Relaxed structures: Mg3Sc4Ru

In Mg3Sc4Ru, every Ru atom was replaced by Cu or Rh. Each began in the structure of Mg3Sc4Ru, and the atoms and the lattice relaxed within its symmetry.

Mg3Sc4Ru (P4/mmm), relaxed in SOGGA11 (VASP):
{"group": "P4/mmm", "cell": {"a": 3.298, "c": 17.048}, "sites": [["Mg", "1c", 0.5, 0.5, 0], ["Mg", "2h", 0.5, 0.5, 0.2663], ["Ru", "1d", 0.5, 0.5, 0.5], ["Sc", "2g", 0, 0, 0.1341], ["Sc", "2g", 0, 0, 0.4106]]}

Mg3Sc4Ru (P4/mmm), relaxed in HSE06 (our DFT code):
{"group": "P4/mmm", "cell": {"a": 3.247, "c": 16.566}, "sites": [["Mg", "1c", 0.5, 0.5, 0], ["Mg", "2h", 0.5, 0.5, 0.268], ["Ru", "1d", 0.5, 0.5, 0.5], ["Sc", "2g", 0, 0, 0.1359], ["Sc", "2g", 0, 0, 0.4092]]}

Mg3Sc4Cu (P4/mmm), relaxed in SOGGA11 (VASP):
{"group": "P4/mmm", "cell": {"a": 3.401, "c": 16.125}, "sites": [["Cu", "1d", 0.5, 0.5, 0.5], ["Mg", "1c", 0.5, 0.5, 0], ["Mg", "2h", 0.5, 0.5, 0.2647], ["Sc", "2g", 0, 0, 0.1328], ["Sc", "2g", 0, 0, 0.4022]]}

Mg3Sc4Cu (P4/mmm), relaxed in HSE06 (our DFT code):
{"group": "P4/mmm", "cell": {"a": 3.345, "c": 15.638}, "sites": [["Cu", "1d", 0.5, 0.5, 0.5], ["Mg", "1c", 0.5, 0.5, 0], ["Mg", "2h", 0.5, 0.5, 0.2646], ["Sc", "2g", 0, 0, 0.1328], ["Sc", "2g", 0, 0, 0.4007]]}

Mg3Sc4Rh (P4/mmm), spin-polarized, relaxed in SOGGA11 (VASP):
{"group": "P4/mmm", "cell": {"a": 3.342, "c": 16.574}, "sites": [["Mg", "1c", 0.5, 0.5, 0], ["Mg", "2h", 0.5, 0.5, 0.2665], ["Rh", "1d", 0.5, 0.5, 0.5], ["Sc", "2g", 0, 0, 0.135], ["Sc", "2g", 0, 0, 0.4073]]}

Mg3Sc4Rh (P4/mmm), spin-polarized, relaxed in HSE06 (our DFT code):
{"group": "P4/mmm", "cell": {"a": 3.297, "c": 15.977}, "sites": [["Mg", "1c", 0.5, 0.5, 0], ["Mg", "2h", 0.5, 0.5, 0.2672], ["Rh", "1d", 0.5, 0.5, 0.5], ["Sc", "2g", 0, 0, 0.1369], ["Sc", "2g", 0, 0, 0.404]]}
